Relaxed structures: MgYCu2

The amount of Pd in MgYCu2 was varied, by putting it in place of one Cu atom in cells of 64, 32 and 16 atoms. In each cell the atoms and the lattice relaxed.

MgYCu2 (Fm-3m), relaxed in rev-vdW-DF2 (VASP):
{"group": "Fm-3m", "cell": {"a": 6.612}, "sites": [["Cu", "8c", 0.25, 0.25, 0.25], ["Mg", "4b", 0, 0, 0.5], ["Y", "4a", 0, 0, 0]]}

Pd substituting for Cu in MgYCu2 (Fm-3m), 3.12% Pd, relaxed in r2SCAN (our DFT code):
{"group": "I-43m", "cell": {"a": 13.244}, "sites": [["Cu", "6b", 0, 0, 0.5], ["Cu", "8c", 0.2489, 0.2489, 0.7511], ["Cu", "12d", 0, 0.25, 0.5], ["Cu", "12e", 0, 0, 0.2497], ["Cu", "24g", 0.0007, 0.2501, 0.7499], ["Mg", "8c", 0.1249, 0.1249, 0.8751], ["Mg", "24g", 0.125, 0.375, 0.625], ["Pd", "2a", 0, 0, 0], ["Y", "8c", 0.1262, 0.1262, 0.1262], ["Y", "24g", 0.1248, 0.3751, 0.3751]]}

Pd substituting for Cu in MgYCu2 (Fm-3m), 3.12% Pd, relaxed in PBEsol (our DFT code):
{"group": "I-43m", "cell": {"a": 13.129}, "sites": [["Cu", "6b", 0, 0, 0.5], ["Cu", "8c", 0.2487, 0.2487, 0.7513], ["Cu", "12d", 0, 0.25, 0.5], ["Cu", "12e", 0, 0, 0.2494], ["Cu", "24g", 0.0007, 0.2501, 0.7499], ["Mg", "8c", 0.1248, 0.1248, 0.8752], ["Mg", "24g", 0.125, 0.375, 0.625], ["Pd", "2a", 0, 0, 0], ["Y", "8c", 0.1263, 0.1263, 0.1263], ["Y", "24g", 0.1247, 0.3751, 0.3751]]}

Pd substituting for Cu in MgYCu2 (Fm-3m), 3.12% Pd, relaxed in HSE06 (our DFT code):
{"group": "I-43m", "cell": {"a": 13.373}, "sites": [["Cu", "6b", 0, 0, 0.5], ["Cu", "8c", 0.2496, 0.2496, 0.7504], ["Cu", "12d", 0, 0.25, 0.5], ["Cu", "12e", 0, 0, 0.2501], ["Cu", "24g", 0.0003, 0.2499, 0.7501], ["Mg", "8c", 0.1248, 0.1248, 0.8752], ["Mg", "24g", 0.125, 0.125, 0.3749], ["Pd", "2a", 0, 0, 0], ["Y", "8c", 0.1254, 0.1254, 0.1254], ["Y", "24g", 0.1248, 0.375, 0.375]]}

Pd substituting for Cu in MgYCu2 (Fm-3m), 6.25% Pd, relaxed in r2SCAN (our DFT code):
{"group": "F-43m", "cell": {"a": 13.248}, "sites": [["Cu", "4b", 0, 0, 0.5], ["Cu", "4c", 0.25, 0.25, 0.25], ["Cu", "4d", 0.25, 0.25, 0.75], ["Cu", "24f", 0, 0, 0.2501], ["Cu", "24g", 0, 0.25, 0.25], ["Mg", "16e", 0.1249, 0.1249, 0.3751], ["Mg", "16e", 0.1251, 0.1251, 0.8749], ["Pd", "4a", 0, 0, 0], ["Y", "16e", 0.1251, 0.1251, 0.6251], ["Y", "16e", 0.1258, 0.1258, 0.1258]]}

Pd substituting for Cu in MgYCu2 (Fm-3m), 6.25% Pd, relaxed in PBEsol (our DFT code):
{"group": "F-43m", "cell": {"a": 13.134}, "sites": [["Cu", "4b", 0, 0, 0.5], ["Cu", "4c", 0.25, 0.25, 0.25], ["Cu", "4d", 0.25, 0.25, 0.75], ["Cu", "24f", 0, 0, 0.2498], ["Cu", "24g", 0.0002, 0.25, 0.75], ["Mg", "16e", 0.1248, 0.1248, 0.3752], ["Mg", "16e", 0.1251, 0.1251, 0.8749], ["Pd", "4a", 0, 0, 0], ["Y", "16e", 0.1251, 0.1251, 0.6251], ["Y", "16e", 0.1259, 0.1259, 0.1259]]}

Pd substituting for Cu in MgYCu2 (Fm-3m), 6.25% Pd, relaxed in HSE06 (our DFT code):
{"group": "F-43m", "cell": {"a": 13.37}, "sites": [["Cu", "4b", 0, 0, 0.5], ["Cu", "4c", 0.25, 0.25, 0.25], ["Cu", "4d", 0.25, 0.25, 0.75], ["Cu", "24f", 0, 0, 0.2505], ["Cu", "24g", 0.0003, 0.25, 0.25], ["Mg", "16e", 0.1249, 0.1249, 0.8751], ["Mg", "16e", 0.1251, 0.1251, 0.3749], ["Pd", "4a", 0, 0, 0], ["Y", "16e", 0.1252, 0.1252, 0.6252], ["Y", "16e", 0.1253, 0.1253, 0.1253]]}

Pd substituting for Cu in MgYCu2 (Fm-3m), 12.5% Pd, relaxed in r2SCAN (our DFT code):
{"group": "P-43m", "cell": {"a": 6.634}, "sites": [["Cu", "1b", 0.5, 0.5, 0.5], ["Cu", "3c", 0, 0.5, 0.5], ["Cu", "3d", 0, 0, 0.5], ["Mg", "4e", 0.25, 0.25, 0.25], ["Pd", "1a", 0, 0, 0], ["Y", "4e", 0.2517, 0.2517, 0.7483]]}

Pd substituting for Cu in MgYCu2 (Fm-3m), 12.5% Pd, relaxed in PBEsol (our DFT code):
{"group": "P-43m", "cell": {"a": 6.578}, "sites": [["Cu", "1b", 0.5, 0.5, 0.5], ["Cu", "3c", 0, 0.5, 0.5], ["Cu", "3d", 0, 0, 0.5], ["Mg", "4e", 0.2499, 0.2499, 0.2499], ["Pd", "1a", 0, 0, 0], ["Y", "4e", 0.2518, 0.2518, 0.7482]]}

Pd substituting for Cu in MgYCu2 (Fm-3m), 12.5% Pd, relaxed in rev-vdW-DF2 (VASP):
{"group": "P-43m", "cell": {"a": 6.629}, "sites": [["Cu", "1b", 0.5, 0.5, 0.5], ["Cu", "3c", 0, 0.5, 0.5], ["Cu", "3d", 0, 0, 0.5], ["Mg", "4e", 0.2496, 0.2496, 0.2496], ["Pd", "1a", 0, 0, 0], ["Y", "4e", 0.2518, 0.2518, 0.7482]]}

Pd substituting for Cu in MgYCu2 (Fm-3m), 12.5% Pd, relaxed in HSE06 (our DFT code):
{"group": "P-43m", "cell": {"a": 6.693}, "sites": [["Cu", "1b", 0.5, 0.5, 0.5], ["Cu", "3c", 0, 0.5, 0.5], ["Cu", "3d", 0, 0, 0.5], ["Mg", "4e", 0.2501, 0.2501, 0.2501], ["Pd", "1a", 0, 0, 0], ["Y", "4e", 0.2507, 0.2507, 0.7493]]}
